Relaxed structures: Hg

Films of Hg with (11-20) faces were cut to different thicknesses. Each has the bulk's composition, and bare surfaces. The in-plane lattice was held at the bulk's, and all atoms relaxed.

Hg (P6/mmm), relaxed in PBE (VASP):
{"group": "P6/mmm", "cell": {"a": 5.617, "c": 3.311}, "sites": [["Hg", "1a", 0, 0, 0], ["Hg", "2d", "1/3", "2/3", 0.5]]}

The (11-20) surface of Hg (P6/mmm), 5.6 Å film, relaxed in PBE (VASP):
6
Lattice="3.312 0 0 0 9.7315 0 0 0 15.8035" pbc="T T F"
Hg 1.656 1.754 6.186
Hg 1.656 7.978 6.186
Hg 0 4.866 6.946
Hg 0 0 8.857
Hg 1.656 3.112 9.618
Hg 1.656 6.619 9.618

The (11-20) surface of Hg (P6/mmm), 8.4 Å film, relaxed in PBE (VASP):
9
Lattice="3.312 0 0 0 9.7315 0 0 0 18.607" pbc="T T F"
Hg 1.656 1.683 6.272
Hg 1.656 8.048 6.272
Hg 0 4.866 6.55
Hg 0 0 9.303
Hg 1.656 3.191 9.303
Hg 1.656 6.54 9.303
Hg 0 4.866 12.057
Hg 1.656 1.683 12.335
Hg 1.656 8.048 12.335

The (11-20) surface of Hg (P6/mmm), 11.2 Å film, relaxed in PBE (VASP):
12
Lattice="3.312 0 0 0 9.7315 0 0 0 21.4105" pbc="T T F"
Hg 1.656 1.683 6.282
Hg 1.656 8.048 6.282
Hg 0 4.866 6.597
Hg 0 0 9.195
Hg 1.656 3.217 9.29
Hg 1.656 6.515 9.29
Hg 1.656 1.649 12.12
Hg 1.656 8.082 12.12
Hg 0 4.866 12.215
Hg 0 0 14.813
Hg 1.656 3.182 15.129
Hg 1.656 6.549 15.129

The (11-20) surface of Hg (P6/mmm), 14.0 Å film, relaxed in PBE (VASP):
15
Lattice="3.312 0 0 0 9.7315 0 0 0 24.214" pbc="T T F"
Hg 1.656 1.688 6.332
Hg 1.656 8.043 6.332
Hg 0 4.866 6.585
Hg 0 0 9.207
Hg 1.656 3.222 9.323
Hg 1.656 6.51 9.323
Hg 1.656 1.597 12.107
Hg 0 4.866 12.107
Hg 1.656 8.135 12.107
Hg 1.656 3.222 14.891
Hg 1.656 6.51 14.891
Hg 0 0 15.007
Hg 0 4.866 17.629
Hg 1.656 1.688 17.882
Hg 1.656 8.043 17.882
